Computed properties of MgCdBeS3 (P3m1)

MgCdBeS3 was built from MgCdZnS3 (P3m1; itself made from CdS by substitution) by replacing Zn by Be.

Method
We optimised the atoms and lattice with plane-wave PBEsol in VASP, keeping the symmetry. For comparison we relaxed it with the machine-learned potential PET-OMAD-S.

Computing times, on virtual CPUs of a shared server
Method | k-points | One run
PBEsol (VASP) | 7×7×3 | not given
r2SCAN+D3(BJ) (GPAW) | 7×7×3 | 97 s on 2 CPUs
PET-OMAD-S | n/a | under 1 s on 1 CPU
One run is the wall time to compute the 6-atom cell from scratch, at fixed geometry with those k-points, plus any analysis of its bands, orbitals and charges, which differs between methods.

The formation energy's elemental references include the S8 molecule. For the thermal conductivity, force constants were fitted to randomly displaced supercells, with k-meshes of their own, for the phonons' Boltzmann equation with three-phonon, four-phonon and isotope scattering. The crystal is perfect, ordered and at its 0 K volume, and conduction by electrons is left out. With PBEsol, half of 51 measured crystals came within a fifth and nine in ten within a factor of 1.7, not counting the softest and most anharmonic, for which no value is given. A random alloy can conduct several times less than an ordered one. A learned potential lacks long-range dipole forces, and is typically 10 to 25% from DFT.

Structure
data_MgCdBeS3
_symmetry_space_group_name_H-M 'P3m1'
_symmetry_Int_Tables_number 156
_cell_length_a 3.819
_cell_length_b 3.819
_cell_length_c 9.656
_cell_angle_alpha 90
_cell_angle_beta 90
_cell_angle_gamma 120
loop_
_atom_site_label
_atom_site_fract_x
_atom_site_fract_y
_atom_site_fract_z
Mg1 0.3333 0.6667 0.3472
S1 0 0 0.7214
S2 0.6667 0.3333 0.4452
S3 0.3333 0.6667 0.0974
Be1 0.6667 0.3333 0.6594
Cd1 0 0 0.9795

Properties
Method | Band gap (eV) | Formation energy (eV/atom) | Volume per atom (Å³) | Mean lattice thermal conductivity at 300 K (W/(m K))
PBEsol | 2.07 | −0.930 | 20.32 | 6.07
PET-OMAD-S | n/a | −0.947 | 20.28 | 6.53

In PBEsol the gap is direct; the valence edge is mainly S p; the conduction edge is mainly S s and Cd s. r2SCAN+D3(BJ) in the program GPAW disagrees on the band gap, giving 2.70 eV.

Stability
At 0 K, PBEsol finds no imaginary vibration at the zone centre.